Relaxed structures: BN

Biaxial strain was applied to a sheet of BN in its plane. Positive strain is tensile. Only the atoms relaxed in the strained cells.

A sheet of BN, -1% biaxial strain in its plane, relaxed in PBEsol (VASP):
2
Lattice="2.4799 0 0 -1.2399 2.1476 0 0 0 13" pbc="T T F"
B 0 0 6.5
N 0 1.432 6.5

A sheet of BN, +1% biaxial strain in its plane, relaxed in PBEsol (VASP):
2
Lattice="2.53 0 0 -1.265 2.191 0 0 0 13" pbc="T T F"
B 0 0 6.5
N 0 1.461 6.5

A sheet of BN, +2% biaxial strain in its plane, relaxed in PBEsol (VASP):
2
Lattice="2.555 0 0 -1.2775 2.2127 0 0 0 13" pbc="T T F"
B 0 0 6.5
N 0 1.475 6.5
